Relaxed structures: Bi2O2Te

In Bi2O2Te, one Bi atom in 10 was replaced by Li, Nb or Ru. All runs used one cell of 25 atoms, in which the atoms and the lattice relaxed.

Li substituting for Bi in Bi2O2Te (I4/mmm), 1 in 10, relaxed in PBEsol:
{"group": "I4", "cell": {"a": 8.729, "c": 13.159}, "sites": [["Bi", "2a", 0, 0, 0.5417], ["Bi", "8c", 0.0977, 0.7033, 0.0403], ["Bi", "8c", 0.11, 0.6973, 0.3549], ["Li", "2a", 0, 0, 0.9034], ["O", "4b", 0, 0.5, 0.4457], ["O", "8c", 0.0972, 0.2014, 0.4468], ["O", "8c", 0.1014, 0.2012, 0.9511], ["Te", "2a", 0, 0, 0.1951], ["Te", "8c", 0.0966, 0.7044, 0.699]]}

Nb substituting for Bi in Bi2O2Te (I4/mmm), 1 in 10, relaxed in PBEsol:
{"group": "I4", "cell": {"a": 8.828, "c": 12.49}, "sites": [["Bi", "2a", 0, 0, 0.5534], ["Bi", "8c", 0.0952, 0.7019, 0.3469], ["Bi", "8c", 0.1025, 0.6971, 0.048], ["Nb", "2a", 0, 0, 0.8733], ["O", "4b", 0, 0.5, 0.4542], ["O", "8c", 0.0888, 0.1839, 0.9412], ["O", "8c", 0.1055, 0.2004, 0.4495], ["Te", "2a", 0, 0, 0.2072], ["Te", "8c", 0.0977, 0.7084, 0.7039]]}

Ru substituting for Bi in Bi2O2Te (I4/mmm), 1 in 10, spin-polarized, relaxed in PBEsol:
{"group": "I4", "cell": {"a": 8.77, "c": 12.855}, "sites": [["Bi", "2a", 0, 0, 0.5438], ["Bi", "8c", 0.1005, 0.711, 0.0392], ["Bi", "8c", 0.1019, 0.6969, 0.3525], ["O", "4b", 0, 0.5, 0.454], ["O", "8c", 0.0986, 0.1992, 0.9465], ["O", "8c", 0.105, 0.1992, 0.4501], ["Ru", "2a", 0, 0, 0.8172], ["Te", "2a", 0, 0, 0.1988], ["Te", "8c", 0.0905, 0.7355, 0.7198]]}
